Crystal record: Ba2Pt3Ga (Pmm2)

This crystal was built from Sr2Au3Ga (Pmm2) by replacing Sr by Ba, then replacing Au by Ag, then replacing Ag by Pt.

Method
The geometry is from PBEsol (420 eV cutoff) under symmetry constraints. Values from the hybrid HSE06, the machine-learned potential PET-OMat-S and r2SCAN follow a separate relaxation.

Computing times, on virtual CPUs of a shared AMD EPYC server
Method | k-points | One run
PBEsol | 8×8×4 | 74 s on 1 CPU
r2SCAN | 8×8×4 | 61 s on 1 CPU
HSE06 | 7×7×3 | 61 s on 4 CPUs
HISS | 7×7×3 | 65 s on 4 CPUs
PET-OMat-S | n/a | under 1 s on 1 CPU
One run is the wall time to compute the 6-atom cell from scratch, at fixed geometry with those k-points, plus any analysis of its bands, orbitals and charges, which differs between methods.

HSE06 tends to make a metal's bands too wide and its moments too large, so a GGA is often nearer to measurement. The density of states is a broadened average over interpolated bands, and can be 20% or more from the value at the Fermi level itself.

Structure
The crystal is orthorhombic, Pmm2 (No. 25), with a = 4.279 Å, b = 4.527 Å, c = 7.839 Å. Its sites are Ga 1d (1/2, 1/2, 0.179); Ba 1a (0, 0, 0.992), 1c (1/2, 0, 0.530); Pt 1b (0, 1/2, 0.668), 1b (0, 1/2, 0.337), 1d (1/2, 1/2, 0.868).

Stability
At 0 K, PBEsol finds no imaginary vibration at the zone centre.

Properties
Formation energy (eV/atom): PBEsol gives −0.683, HSE06 gives −0.815, PET-OMat-S gives −0.726, r2SCAN gives −0.839
Volume per atom (Å³): PBEsol gives 25.31, HSE06 gives 26.21, PET-OMat-S gives 26.92, r2SCAN gives 26.18
Bulk modulus (GPa): PBEsol gives 73, HSE06 gives 67, PET-OMat-S gives 59, r2SCAN gives 71
Density of states at E_F (states/eV per atom): PBEsol gives 0.53, HSE06 gives 0.37, r2SCAN gives 0.47
Shear modulus (GPa): PBEsol gives 22, HSE06 gives 24, PET-OMat-S gives 21, r2SCAN gives 23
Debye temperature from elasticity (K): PBEsol gives 168, HSE06 gives 176, PET-OMat-S gives 167, r2SCAN gives 173

It has no band gap in PBEsol, and the states at the Fermi level are mainly Pt d and Ga p. It has none in HSE06 or HISS either.